Relaxed structures: ScGaAlN3

In ScGaAlN3, one Sc atom in 4 was replaced by Mg or Zr. All runs used one cell of 24 atoms, in which the atoms and the lattice relaxed.

Mg substituting for Sc in ScGaAlN3 (P3m1), 1 in 4, relaxed in PBE (VASP):
{"group": "P3m1", "cell": {"a": 6.067, "c": 7.396}, "sites": [["Al", "1c", "2/3", "1/3", 0.3301], ["Al", "3d", 0.1648, 0.3297, 0.3321], ["Ga", "1b", "1/3", "2/3", 0.0043], ["Ga", "3d", 0.3305, 0.1653, 0.0017], ["Mg", "1a", 0, 0, 0.6626], ["N", "1a", 0, 0, 0.1778], ["N", "1b", "1/3", "2/3", 0.484], ["N", "1c", "2/3", "1/3", 0.8411], ["N", "3d", 0.1662, 0.3324, 0.8447], ["N", "3d", 0.3339, 0.1669, 0.4822], ["N", "3d", 0.5001, 0.0003, 0.176], ["Sc", "3d", 0.5001, 0.0003, 0.6634]]}

Zr substituting for Sc in ScGaAlN3 (P3m1), 1 in 4, relaxed in PBE (VASP):
{"group": "P3m1", "cell": {"a": 6.1, "c": 7.457}, "sites": [["Al", "1c", "2/3", "1/3", 0.3304], ["Al", "3d", 0.1683, 0.3366, 0.3282], ["Ga", "1b", "1/3", "2/3", 0.0039], ["Ga", "3d", 0.3359, 0.1679, 0.0068], ["N", "1a", 0, 0, 0.1754], ["N", "1b", "1/3", "2/3", 0.4809], ["N", "1c", "2/3", "1/3", 0.8457], ["N", "3d", 0.0002, 0.5001, 0.1761], ["N", "3d", 0.1667, 0.3333, 0.8446], ["N", "3d", 0.3336, 0.1668, 0.4806], ["Sc", "3d", 0.0002, 0.5001, 0.6639], ["Zr", "1a", 0, 0, 0.6629]]}
